Relaxed structures: VNi2

Films of VNi2 with (100) faces were cut to different thicknesses. Each has the bulk's composition, and bare surfaces. The in-plane lattice was held at the bulk's, and all atoms relaxed.

The (100) surface of VNi2 (Immm), 3.8 Å film, relaxed in PBE (Quantum ESPRESSO):
9
Lattice="7.6139 0 0 0 3.5639 0 0 0 15.5361" pbc="T T F"
Ni 1.248 1.782 6.567
Ni 6.366 1.782 6.567
V 3.807 1.782 6.664
V 0 0 7.768
Ni 2.537 0 7.768
Ni 5.077 0 7.768
V 3.807 1.782 8.872
Ni 1.248 1.782 8.969
Ni 6.366 1.782 8.969

The (100) surface of VNi2 (Immm), 5.1 Å film, relaxed in PBE (Quantum ESPRESSO):
12
Lattice="7.6139 0 0 0 3.5639 0 0 0 16.8041" pbc="T T F"
Ni 1.289 1.782 6.59
Ni 6.325 1.782 6.59
V 3.807 1.782 6.721
V 0 0 7.679
Ni 2.549 0 7.731
Ni 5.065 0 7.731
Ni 1.258 1.782 9.073
V 3.807 1.782 9.125
Ni 6.356 1.782 9.073
V 0 0 10.083
Ni 2.518 0 10.214
Ni 5.096 0 10.214

The (100) surface of VNi2 (Immm), 6.3 Å film, relaxed in PBE (Quantum ESPRESSO):
15
Lattice="7.6139 0 0 0 3.5639 0 0 0 18.0721" pbc="T T F"
Ni 1.261 1.782 6.586
Ni 6.353 1.782 6.586
V 3.807 1.782 6.662
V 0 0 7.651
Ni 2.546 0 7.709
Ni 5.068 0 7.709
Ni 1.251 1.782 9.036
V 3.807 1.782 9.036
Ni 6.363 1.782 9.036
V 0 0 10.421
Ni 2.546 0 10.363
Ni 5.068 0 10.363
V 3.807 1.782 11.41
Ni 1.261 1.782 11.487
Ni 6.353 1.782 11.487
